Relaxed structures: Pd2AuBi4

One point defect at a time was put into Pd2AuBi4: Pd vacancy; Pd-on-Au antisite. The perfect cell has 28 atoms. Its lattice was held, and the atoms relaxed.

Pd2AuBi4 (R-3m), relaxed in r2SCAN+D3(BJ):
{"group": "R-3m", "cell": {"a": 4.565, "c": 28.626}, "sites": [["Au", "3a", 0, 0, 0], ["Bi", "6c", 0, 0, 0.2025], ["Bi", "6c", 0, 0, 0.3837], ["Pd", "6c", 0, 0, 0.097]]}

A neutral Pd vacancy in Pd2AuBi4 (R-3m), 28-atom cell, relaxed in r2SCAN:
{"group": "R3m", "cell": {"a": 9.188, "c": 28.819}, "sites": [["Au", "3a", 0, 0, 0.4973], ["Au", "9b", 0.0034, 0.5017, 0.4996], ["Bi", "3a", 0, 0, 0.1124], ["Bi", "3a", 0, 0, 0.2957], ["Bi", "3a", 0, 0, 0.7027], ["Bi", "3a", 0, 0, 0.8851], ["Bi", "9b", 0.0019, 0.501, 0.8829], ["Bi", "9b", 0.1668, 0.3336, 0.4509], ["Bi", "9b", 0.1678, 0.3357, 0.6323], ["Bi", "9b", 0.1748, 0.3496, 0.0373], ["Pd", "3a", 0, 0, 0.597], ["Pd", "9b", 0.0015, 0.5007, 0.5971], ["Pd", "9b", 0.1684, 0.3368, 0.7354]]}

A neutral Pd vacancy in Pd2AuBi4 (R-3m), 28-atom cell, relaxed in PBEsol:
{"group": "R3m", "cell": {"a": 9.134, "c": 28.398}, "sites": [["Au", "3a", 0, 0, 0.4965], ["Au", "9b", 0.0011, 0.5006, 0.4998], ["Bi", "3a", 0, 0, 0.1133], ["Bi", "3a", 0, 0, 0.2954], ["Bi", "3a", 0, 0, 0.7027], ["Bi", "3a", 0, 0, 0.8843], ["Bi", "9b", 0.0001, 0.5001, 0.8822], ["Bi", "9b", 0.1674, 0.3349, 0.4515], ["Bi", "9b", 0.1678, 0.3357, 0.6323], ["Bi", "9b", 0.1759, 0.3519, 0.0373], ["Pd", "3a", 0, 0, 0.5969], ["Pd", "9b", 0.0014, 0.5007, 0.5975], ["Pd", "9b", 0.1684, 0.3368, 0.7353]]}

A neutral Pd vacancy in Pd2AuBi4 (R-3m), 28-atom cell, relaxed in r2SCAN+D3(BJ):
{"group": "R3m", "cell": {"a": 9.13, "c": 28.626}, "sites": [["Au", "3a", 0, 0, 0.997], ["Au", "9b", 0.0025, 0.5013, 0.9996], ["Bi", "3a", 0, 0, 0.2026], ["Bi", "3a", 0, 0, 0.3847], ["Bi", "3a", 0, 0, 0.6128], ["Bi", "3a", 0, 0, 0.7956], ["Bi", "9b", 0.0002, 0.5001, 0.6176], ["Bi", "9b", 0.0008, 0.5004, 0.3827], ["Bi", "9b", 0.1681, 0.3363, 0.1326], ["Bi", "9b", 0.1763, 0.3526, 0.5375], ["Pd", "3a", 0, 0, 0.0972], ["Pd", "9b", 0.0016, 0.5008, 0.0972], ["Pd", "9b", 0.1686, 0.3372, 0.2352]]}

A neutral Pd-on-Au antisite in Pd2AuBi4 (R-3m), 28-atom cell, relaxed in r2SCAN:
{"group": "R-3m", "cell": {"a": 9.188, "c": 28.819}, "sites": [["Au", "9e", 0, 0.5, 0], ["Bi", "6c", 0, 0, 0.2041], ["Bi", "6c", 0, 0, 0.3834], ["Bi", "18h", 0.0003, 0.5001, 0.7977], ["Bi", "18h", 0.0116, 0.5058, 0.6181], ["Pd", "3a", 0, 0, 0], ["Pd", "6c", 0, 0, 0.0986], ["Pd", "18h", 0.001, 0.5005, 0.0965]]}

A neutral Pd-on-Au antisite in Pd2AuBi4 (R-3m), 28-atom cell, relaxed in PBEsol:
{"group": "R-3m", "cell": {"a": 9.134, "c": 28.398}, "sites": [["Au", "9e", 0, 0.5, 0], ["Bi", "6c", 0, 0, 0.2041], ["Bi", "6c", 0, 0, 0.3829], ["Bi", "18h", 0.0004, 0.5002, 0.7978], ["Bi", "18h", 0.0107, 0.5053, 0.6186], ["Pd", "3a", 0, 0, 0], ["Pd", "6c", 0, 0, 0.0985], ["Pd", "18h", 0.0009, 0.5004, 0.0968]]}

A neutral Pd-on-Au antisite in Pd2AuBi4 (R-3m), 28-atom cell, relaxed in r2SCAN+D3(BJ):
{"group": "R-3m", "cell": {"a": 9.13, "c": 28.626}, "sites": [["Au", "9e", 0, 0.5, 0], ["Bi", "6c", 0, 0, 0.204], ["Bi", "6c", 0, 0, 0.3832], ["Bi", "18h", 0.0003, 0.5002, 0.7978], ["Bi", "18h", 0.011, 0.5055, 0.6183], ["Pd", "3a", 0, 0, 0], ["Pd", "6c", 0, 0, 0.0986], ["Pd", "18h", 0.0009, 0.5004, 0.0967]]}
